Relaxed structures: NbCr2

The amount of Hf in NbCr2 was varied, by putting it in place of one Cr atom in cells of 24 and 6 atoms. In each cell the atoms and the lattice relaxed.

NbCr2 (Fd-3m), relaxed in AM05 (VASP):
{"group": "Fd-3m", "origin": 2, "cell": {"a": 6.858}, "sites": [["Cr", "16d", 0, 0, 0.5], ["Nb", "8a", 0.125, 0.125, 0.125]]}

Hf substituting for Cr in NbCr2 (Fd-3m), 6.25% Hf, relaxed in r2SCAN (our DFT code):
{"group": "R-3m", "cell": {"a": 9.827, "c": 12.211}, "sites": [["Cr", "9d", 0, 0.5, 0.5], ["Cr", "18f", 0, 0.2485, 0], ["Cr", "18h", 0.0868, 0.1735, 0.6751], ["Hf", "3b", 0, 0, 0.5], ["Nb", "6c", 0, 0, 0.1217], ["Nb", "18h", 0.0054, 0.5027, 0.8754]]}

Hf substituting for Cr in NbCr2 (Fd-3m), 6.25% Hf, relaxed in PBEsol (our DFT code):
{"group": "R-3m", "cell": {"a": 9.767, "c": 12.119}, "sites": [["Cr", "9d", 0, 0.5, 0.5], ["Cr", "18f", 0, 0.2487, 0], ["Cr", "18h", 0.0865, 0.1729, 0.675], ["Hf", "3b", 0, 0, 0.5], ["Nb", "6c", 0, 0, 0.1218], ["Nb", "18h", 0.0053, 0.5026, 0.8754]]}

Hf substituting for Cr in NbCr2 (Fd-3m), 6.25% Hf, relaxed in AM05 (VASP):
{"group": "R-3m", "cell": {"a": 9.752, "c": 12.091}, "sites": [["Cr", "9d", 0, 0.5, 0.5], ["Cr", "18f", 0, 0.2486, 0], ["Cr", "18h", 0.0868, 0.1736, 0.6752], ["Hf", "3b", 0, 0, 0.5], ["Nb", "6c", 0, 0, 0.1219], ["Nb", "18h", 0.0051, 0.5026, 0.8754]]}

Hf substituting for Cr in NbCr2 (Fd-3m), 6.25% Hf, relaxed in r2SCAN+SOC (our DFT code):
{"group": "R-3m", "cell": {"a": 9.826, "c": 12.209}, "sites": [["Cr", "9d", 0, 0.5, 0.5], ["Cr", "18f", 0, 0.2485, 0], ["Cr", "18h", 0.0868, 0.1735, 0.675], ["Hf", "3b", 0, 0, 0.5], ["Nb", "6c", 0, 0, 0.1217], ["Nb", "18h", 0.0052, 0.5026, 0.8754]]}

Hf substituting for Cr in NbCr2 (Fd-3m), 6.25% Hf, relaxed in HSE06 (our DFT code):
{"group": "R-3m", "cell": {"a": 9.758, "c": 12.179}, "sites": [["Cr", "9d", 0, 0.5, 0.5], ["Cr", "18f", 0, 0.248, 0], ["Cr", "18h", 0.0881, 0.1762, 0.6758], ["Hf", "3b", 0, 0, 0.5], ["Nb", "6c", 0, 0, 0.1215], ["Nb", "18h", 0.0065, 0.5033, 0.8752]]}

Hf substituting for Cr in NbCr2 (Fd-3m), 25% Hf, relaxed in r2SCAN (our DFT code):
{"group": "R-3m", "cell": {"a": 4.988, "c": 12.935}, "sites": [["Cr", "9e", 0, 0.5, 0], ["Hf", "3b", 0, 0, 0.5], ["Nb", "6c", 0, 0, 0.1208]]}

Hf substituting for Cr in NbCr2 (Fd-3m), 25% Hf, relaxed in PBEsol (our DFT code):
{"group": "R-3m", "cell": {"a": 4.957, "c": 12.81}, "sites": [["Cr", "9e", 0, 0.5, 0], ["Hf", "3b", 0, 0, 0.5], ["Nb", "6c", 0, 0, 0.1209]]}

Hf substituting for Cr in NbCr2 (Fd-3m), 25% Hf, relaxed in AM05 (VASP):
{"group": "R-3m", "cell": {"a": 4.951, "c": 12.786}, "sites": [["Cr", "9e", 0, 0.5, 0], ["Hf", "3b", 0, 0, 0.5], ["Nb", "6c", 0, 0, 0.1209]]}

Hf substituting for Cr in NbCr2 (Fd-3m), 25% Hf, relaxed in r2SCAN+SOC (our DFT code):
{"group": "R-3m", "cell": {"a": 4.987, "c": 12.927}, "sites": [["Cr", "9e", 0, 0.5, 0], ["Hf", "3b", 0, 0, 0.5], ["Nb", "6c", 0, 0, 0.1208]]}

Hf substituting for Cr in NbCr2 (Fd-3m), 25% Hf, relaxed in HSE06 (our DFT code):
{"group": "R-3m", "cell": {"a": 4.949, "c": 12.992}, "sites": [["Cr", "9e", 0, 0.5, 0], ["Hf", "3b", 0, 0, 0.5], ["Nb", "6c", 0, 0, 0.1197]]}
